Zr2TaNbSe4Te4 (C2/m)

Zr2TaNbSe4Te4 was modelled from ZrTaSe2Te2 (P-3m1; itself made from ZrTaTe4 by substitution) by replacing 50% of the Ta by Nb in an ordered pattern.

Method
We optimised the atoms and lattice with plane-wave r2SCAN+D3(BJ) in our DFT code, keeping the symmetry. For comparison we relaxed it with rVV10 (our DFT code).

Computing times, on virtual CPUs of a shared AMD EPYC server
Method | k-points | One run
r2SCAN+D3(BJ) (our DFT code) | 9×9×9 | 3.3 min on 6 CPUs
r2SCAN+D3(BJ) (VASP) | 9×9×9 | not given
rVV10 (our DFT code) | 9×9×9 | 2.3 min on 4 CPUs
r2SCAN+D3(BJ) (our DFT code, second run) | 9×9×9 | 1.7 min on 4 CPUs
One run is the wall time to compute the 12-atom cell from scratch, at fixed geometry with those k-points, plus any analysis of its bands, orbitals and charges, which differs between methods.

The density of states is a broadened average over interpolated bands, and can be 20% or more from the value at the Fermi level itself.

Structure
data_Zr2TaNbSe4Te4
_symmetry_space_group_name_H-M 'C2/m'
_symmetry_Int_Tables_number 12
_cell_length_a 26.737
_cell_length_b 3.734
_cell_length_c 6.467
_cell_angle_alpha 90
_cell_angle_beta 103.95
_cell_angle_gamma 90
loop_
_atom_site_label
_atom_site_fract_x
_atom_site_fract_y
_atom_site_fract_z
Se1 0.1885 0 0.5219
Se2 0.6884 0 0.0216
Zr1 0.25 0 0.25
Te1 0.569 0 0.2371
Te2 0.0688 0 0.734
Nb1 0 0 0
Ta1 0 0.5 0.5

Properties
Formation energy (eV/atom): r2SCAN+D3(BJ) gives −1.011, rVV10 gives −0.808
Volume per atom (Å³): r2SCAN+D3(BJ) gives 26.11, rVV10 gives 26.85
Density of states within 0.4 eV of E_F (states/eV per atom): r2SCAN+D3(BJ) gives 0.39, rVV10 gives 0.45

It has no band gap in r2SCAN+D3(BJ).